Orthorhombic Ru4CoNi3 from first principles

Ru4CoNi3 was derived from Ru4RhNi3 (Imm2; itself made from Ru by substitution) by replacing Rh by Co.

The DFT code relaxed the cell in PBEsol, with the DFT code's soft PAW datasets, plane waves to 420 eV, Gaussian smearing of 0.1 eV. A copy was also relaxed with the machine-learned potential PET-OMat-S and r2SCAN.

Computing times, on virtual CPUs of a shared AMD EPYC server
Method | k-points | One run
PBEsol | 14×14×14 | 4 min on 12 CPUs
r2SCAN | 14×14×14 | 2.8 min on 16 CPUs
PET-OMat-S | n/a | under 1 s on 1 CPU
PBEsol+DMFT (w2dynamics) | 14×14×14 | not given
One run is the wall time to compute the 8-atom cell from scratch, at fixed geometry with those k-points, plus any analysis of its bands, orbitals and charges, which differs between methods. DMFT's k-points and times are for primitive cells, which can have fewer atoms, and one run covers its bands and all the iterations of its loop.

The density of states is a broadened average over interpolated bands, and can be 20% or more from the value at the Fermi level itself. The spins were started parallel, and another order may lie lower.

Formation energy (eV/atom): PBEsol gives 0.156, PET-OMat-S gives 0.157, r2SCAN gives 0.195
Spin moment per atom (μB): PBEsol gives 0.14, r2SCAN gives 0.19
Volume per atom (Å³): PBEsol gives 12.00, PET-OMat-S gives 12.43, r2SCAN gives 12.21
Bulk modulus (GPa): PET-OMat-S gives 236, r2SCAN gives 269
Density of states at E_F (states/eV per atom): PBEsol gives 1.17, r2SCAN gives 1.05

It has no band gap in PBEsol, and the states at the Fermi level are mainly Ru d and Ni d. The hybrid HSE06 in a DFT program has no result, as its electronic state failed the program's own checks. The hybrid HSE03 in a DFT program has no result, as its electronic state failed the program's own checks. Dynamical mean-field theory (PBEsol+DMFT in w2dynamics; U = 7.3 eV and J = 0.88 eV on Co d; U = 8.5 eV and J = 0.93 eV on Ni d; U = 4.7 eV and J = 0.62 eV on Ru d) describes the paramagnet at 600 K. Such results depend on U and J. The paramagnet is a Fermi liquid. It has a mass enhancement of 1.5 and no large unscreened d moment.

At 0 K, r2SCAN finds no imaginary vibration at the zone centre. In PBEsol it is unstable against its elements.

data_Ru4CoNi3
_symmetry_space_group_name_H-M 'Imm2'
_symmetry_Int_Tables_number 44
_cell_length_a 2.616
_cell_length_b 16.212
_cell_length_c 4.528
_cell_angle_alpha 90
_cell_angle_beta 90
_cell_angle_gamma 90
loop_
_atom_site_label
_atom_site_fract_x
_atom_site_fract_y
_atom_site_fract_z
Ni1 0 0 0.3317
Ni2 0 0.2501 0.3334
Ru1 0 0.1234 0.667
Ru2 0 0.3751 0.667
Co1 0 0.5 0.3335